Relaxed structures: Y2Zr2BiSb

The Bi and Sb atoms of Y2Zr2BiSb were arranged in different patterns on the sites that they share. All patterns used one cell of 12 atoms with 4 of these sites, and the atoms and the lattice relaxed.

Y2Zr2BiSb (Cmmm), relaxed in PBEsol (VASP):
{"group": "Cmmm", "cell": {"a": 6.003, "b": 16.621, "c": 6.002}, "sites": [["Bi", "4i", 0, 0.366, 0], ["Sb", "4j", 0, 0.1331, 0.5], ["Y", "4i", 0, 0.1756, 0], ["Y", "4j", 0, 0.3219, 0.5], ["Zr", "8o", 0.2476, 0, 0.2524]]}

Y2Zr2BiSb (I4mm), relaxed in r2SCAN (VASP):
{"group": "I4mm", "cell": {"a": 4.305, "c": 16.821}, "sites": [["Bi", "2a", 0, 0, 0.6352], ["Sb", "2a", 0, 0, 0.3687], ["Y", "2a", 0, 0, 0.1801], ["Y", "2a", 0, 0, 0.827], ["Zr", "4b", 0, 0.5, 0.4991]]}

Y2Zr2BiSb (I4mm), relaxed in PBEsol (VASP):
{"group": "I4mm", "cell": {"a": 4.244, "c": 16.63}, "sites": [["Bi", "2a", 0, 0, 0.3646], ["Sb", "2a", 0, 0, 0.6316], ["Y", "2a", 0, 0, 0.1734], ["Y", "2a", 0, 0, 0.8194], ["Zr", "4b", 0, 0.5, 0.0009]]}
